Relaxed structures: BN

A uniaxial stress strained BN along [11-20]. Positive strain is tensile. The atoms and the rest of the lattice relaxed, so that the only stress is the imposed one.

BN (P63/mmc), unstable to distortion according to a learned potential, relaxed in LDA (SIESTA):
{"group": "P6_3/mmc", "cell": {"a": 2.504, "c": 6.29}, "sites": [["B", "2b", 0, 0, 0.25], ["N", "2d", "1/3", "2/3", 0.75]]}

BN (P63/mmc), -0.8% uniaxial strain along [11-20], relaxed in rev-vdW-DF2 (VASP):
{"group": "Cmcm", "cell": {"a": 2.49, "b": 4.355, "c": 6.545}, "sites": [["B", "4c", 0, 0.0011, 0.75], ["N", "4c", 0, 0.3338, 0.75]]}

BN (P63/mmc), -0.8% uniaxial strain along [11-20], relaxed in LDA (SIESTA):
{"group": "Cmcm", "cell": {"a": 2.484, "b": 4.346, "c": 6.291}, "sites": [["B", "4c", 0, 0.0017, 0.75], ["N", "4c", 0, 0.3342, 0.75]]}

BN (P63/mmc), +0.8% uniaxial strain along [11-20], relaxed in LDA (SIESTA):
{"group": "Cmcm", "cell": {"a": 2.524, "b": 4.328, "c": 6.29}, "sites": [["B", "4c", 0, 0.002, 0.75], ["N", "4c", 0, 0.3322, 0.25]]}

BN (P63/mmc), +1.6% uniaxial strain along [11-20], relaxed in LDA (SIESTA):
{"group": "Cmcm", "cell": {"a": 2.544, "b": 4.32, "c": 6.289}, "sites": [["B", "4c", 0, 0.0038, 0.75], ["N", "4c", 0, 0.3311, 0.25]]}

BN (P63/mmc), +1.6% uniaxial strain along [11-20], other dimensions held, relaxed in rev-vdW-DF2 (VASP):
{"group": "Cmcm", "cell": {"a": 2.55, "b": 4.347, "c": 6.548}, "sites": [["B", "4c", 0, 0.0019, 0.75], ["N", "4c", 0, 0.3325, 0.25]]}

BN (P63/mmc), +1.6% uniaxial strain along [11-20], other dimensions held, relaxed in LDA (SIESTA):
{"group": "Cmcm", "cell": {"a": 2.544, "b": 4.337, "c": 6.291}, "sites": [["B", "4c", 0, 0.0036, 0.75], ["N", "4c", 0, 0.331, 0.25]]}
